Relaxed structures: YN

The outermost plane of Y on both faces of a (001) film of YN was replaced by Sc, In or Gd. The film has 6 atoms in its cell. They relaxed, at the in-plane lattice that an earlier step gave it.

A (001) film of YN, about 7 Å thick, relaxed in PBEsol (VASP):
6
Lattice="3.4331 0 0 0 3.4331 0 0 0 17.8553" pbc="T T F"
N 0 0 6.592
Y 1.717 1.717 6.563
Y 0 0 8.928
N 1.717 1.717 8.928
N 0 0 11.263
Y 1.717 1.717 11.293

A (001) film of YN, about 7 Å thick, with Sc for the outermost Y, relaxed in PBEsol (VASP):
6
Lattice="3.4331 0 0 0 3.4331 0 0 0 17.7308" pbc="T T F"
N 0 0 6.595
Sc 1.717 1.717 6.664
Y 0 0 8.865
N 1.717 1.717 8.865
N 0 0 11.136
Sc 1.717 1.717 11.067

A (001) film of YN, about 7 Å thick, with In for the outermost Y, relaxed in PBEsol (VASP):
6
Lattice="3.4331 0 0 0 3.4331 0 0 0 17.7308" pbc="T T F"
N 0 0 6.49
In 1.717 1.717 6.513
Y 0 0 8.865
N 1.717 1.717 8.865
N 0 0 11.241
In 1.717 1.717 11.217

A (001) film of YN, about 7 Å thick, with Gd for the outermost Y, spin-polarized, relaxed in PBEsol (VASP):
6
Lattice="3.4331 0 0 0 3.4331 0 0 0 17.7308" pbc="T T F"
N 0 0 6.533
Gd 1.717 1.717 6.467
Y 0 0 8.865
N 1.717 1.717 8.865
N 0 0 11.198
Gd 1.717 1.717 11.264
